Relaxed structures: InGaCdO4

Shear strain was applied to InGaCdO4 between [1-100] and [11-20]. The strain is the decrease of the right angle between them, in hundredths of a radian. Indices refer to the conventional cell of the ordered crystal (R3m). Only the atoms relaxed in the strained cells.

InGaCdO4 (R3m), relaxed in PBE+D3(BJ) (CP2K):
{"group": "R3m", "cell": {"a": 3.422, "c": 27.35}, "sites": [["Cd", "3a", 0, 0, 0.7778], ["Ga", "3a", 0, 0, 0.2156], ["In", "3a", 0, 0, 0.9915], ["O", "3a", 0, 0, 0.1445], ["O", "3a", 0, 0, 0.2883], ["O", "3a", 0, 0, 0.6979], ["O", "3a", 0, 0, 0.8844]]}

InGaCdO4 (R3m), +2.25% shear strain between [1-100] and [11-20], relaxed in PBE (VASP):
7
Lattice="2.9521 -1.6821 0 -0.0386 -3.4311 0 -0.9712 1.7044 -9.1444" pbc="T T T"
O 0.001 0.006 -8.293
Cd 0 -0.01 -6.098
O 1.942 -3.392 -5.176
Ga 1.942 -3.417 -3.226
O 0 -0.02 -3.17
O 1.942 -3.397 -1.234
In 0 0.004 -0.237

InGaCdO4 (R3m), +2.25% shear strain between [1-100] and [11-20], relaxed in PBE+D3(BJ) (CP2K):
7
Lattice="2.9439 -1.6774 0 -0.0385 -3.4216 0 -0.9685 1.6997 -9.1166" pbc="T T T"
O 0 0.004 -8.261
Cd 0 -0.01 -6.078
O 1.937 -3.382 -5.163
Ga 1.938 -3.407 -3.219
O 0.001 -0.021 -3.162
O 1.936 -3.386 -1.233
In -0.001 0.004 -0.233

InGaCdO4 (R3m), +4.5% shear strain between [1-100] and [11-20], relaxed in PBE (VASP):
7
Lattice="2.9328 -1.6487 0 -0.0772 -3.4311 0 -0.9519 1.6933 -9.1444" pbc="T T T"
O 0.002 0.011 -8.292
Cd -0.001 -0.02 -6.097
O 1.902 -3.352 -5.175
Ga 1.904 -3.402 -3.227
O 0.002 -0.04 -3.17
O 1.903 -3.363 -1.235
In -0.001 0.007 -0.237

InGaCdO4 (R3m), +4.5% shear strain between [1-100] and [11-20], relaxed in PBE+D3(BJ) (CP2K):
7
Lattice="2.9247 -1.6441 0 -0.077 -3.4216 0 -0.9492 1.6886 -9.1166" pbc="T T T"
O 0 0.009 -8.26
Cd 0.001 -0.022 -6.077
O 1.898 -3.344 -5.163
Ga 1.9 -3.391 -3.22
O 0.002 -0.041 -3.162
O 1.896 -3.35 -1.234
In -0.002 0.008 -0.233

InGaCdO4 (R3m), +6.75% shear strain between [1-100] and [11-20], relaxed in PBE (VASP):
7
Lattice="2.9135 -1.6153 0 -0.1158 -3.4311 0 -0.9326 1.6821 -9.1444" pbc="T T T"
O 0.005 0.017 -8.291
Cd -0.001 -0.031 -6.095
O 1.861 -3.314 -5.175
Ga 1.866 -3.387 -3.227
O 0.004 -0.06 -3.17
O 1.863 -3.329 -1.237
In -0.001 0.011 -0.238

InGaCdO4 (R3m), +6.75% shear strain between [1-100] and [11-20], relaxed in PBE+D3(BJ) (CP2K):
7
Lattice="2.9054 -1.6108 0 -0.1155 -3.4216 0 -0.93 1.6774 -9.1166" pbc="T T T"
O 0.004 0.013 -8.258
Cd -0.001 -0.034 -6.075
O 1.855 -3.306 -5.163
Ga 1.861 -3.375 -3.221
O 0.004 -0.061 -3.163
O 1.858 -3.314 -1.236
In -0.001 0.012 -0.234
